Relaxed structures: CaCrCl5

In CaCrCl5, the spins of the Cr atoms were started parallel, alternating in sign from one plane of Cr to the next, or absent. Indices refer to the conventional cell of the ordered crystal (C2/c). The atoms, the lattice and the sizes of the moments relaxed in each state.

CaCrCl5 (C2/c), spins ferromagnetic, unstable to distortion according to a learned potential, relaxed in PBEsol (GPAW):
{"group": "C2/c", "cell": {"a": 10.576, "b": 7.595, "c": 9.043, "beta": 112.95}, "sites": [["Ca", "4e", 0, 0.4542, 0.75], ["Cl", "4e", 0, 0.0852, 0.75], ["Cl", "8f", 0.0608, 0.2929, 0.4864], ["Cl", "8f", 0.2255, 0.0807, 0.125], ["Cr", "4a", 0, 0, 0]]}

CaCrCl5 (started in C2/c), spins alternating (001) planes, relaxed in PBEsol (GPAW):
{"group": "P-1", "cell": {"a": 6.496, "b": 6.513, "c": 9.046, "alpha": 71.58, "beta": 71.55, "gamma": 71.35}, "sites": [["Ca", "2i", 0.4539, 0.5459, 0.2503], ["Cl", "2i", 0.0811, 0.912, 0.2517], ["Cl", "2i", 0.1442, 0.3063, 0.3724], ["Cl", "2i", 0.2325, 0.6473, 0.9857], ["Cl", "2i", 0.3072, 0.1447, 0.8774], ["Cl", "2i", 0.3549, 0.7689, 0.5127], ["Cr", "1a", 0, 0, 0], ["Cr", "1b", 0, 0, 0.5]]}

CaCrCl5 (C2/c), no spin, relaxed in PBEsol (GPAW):
{"group": "C2/c", "cell": {"a": 10.496, "b": 7.557, "c": 8.818, "beta": 111.95}, "sites": [["Ca", "4e", 0, 0.447, 0.75], ["Cl", "4e", 0, 0.0724, 0.75], ["Cl", "8f", 0.0605, 0.2937, 0.4853], ["Cl", "8f", 0.2243, 0.0784, 0.1186], ["Cr", "4a", 0, 0, 0]]}
